Computed properties of ScVNO (R3m)

The starting structure is that of ZrN (Fm-3m), with half of the N replaced by O and Zr replaced by equal parts of Sc and V in one ordered arrangement.

The geometry is from PBEsol (Quantum ESPRESSO, 40 Ry cutoff) under symmetry constraints. Values from the machine-learned potential PET-OMAD-S follow a separate relaxation.

Computing times, on virtual CPUs of a shared server
Method | k-points | One run
PBEsol (Quantum ESPRESSO) | 14×14×14 | 56 s on 4 CPUs
PET-OMAD-S | n/a | under 1 s on 1 CPU
One run is the wall time to compute the 4-atom cell from scratch, at fixed geometry with those k-points, plus any analysis of its bands, orbitals and charges, which differs between methods.

The density of states is a broadened average over interpolated bands, and can be 20% or more from the value at the Fermi level itself. The properties listed below are for a state without spin. A further run found that under PBEsol a magnetic state lies lower, so the missing moment comes from the set-up and isn't that functional's prediction. The Fermi velocity is from interpolated bands, which at times puts it 10 to 20% too low.

The crystal is trigonal (R3m). Its primitive cell in extended XYZ format, in Å:
4
Lattice="-1.5042 2.6054 0 1.5042 2.6054 0 -1.5042 -0.8685 -4.9512" pbc="T T T"
N 0 3.474 -2.397
O -1.504 2.605 -0.035
Sc -1.504 2.605 -3.635
V 0 1.737 -1.36

At 0 K, PBEsol finds no imaginary vibration at the zone centre, though PET-OMAD-S finds it unstable, with imaginary vibration in a supercell of 32 atoms (down to 208i cm⁻¹).

Formation energy (eV/atom): PBEsol gives −2.112
Volume per atom (Å³): PBEsol gives 9.70, PET-OMAD-S gives 9.68
Bulk modulus (GPa): PET-OMAD-S gives 211
Density of states at E_F (states/eV per atom): PBEsol gives 0.58
Highest phonon at Γ (cm⁻¹): PBEsol gives 631, PET-OMAD-S gives 649
Mean Fermi velocity (10⁵ m/s): PBEsol gives 3.3

It has no band gap in PBEsol, and the states at the Fermi level are mainly V d.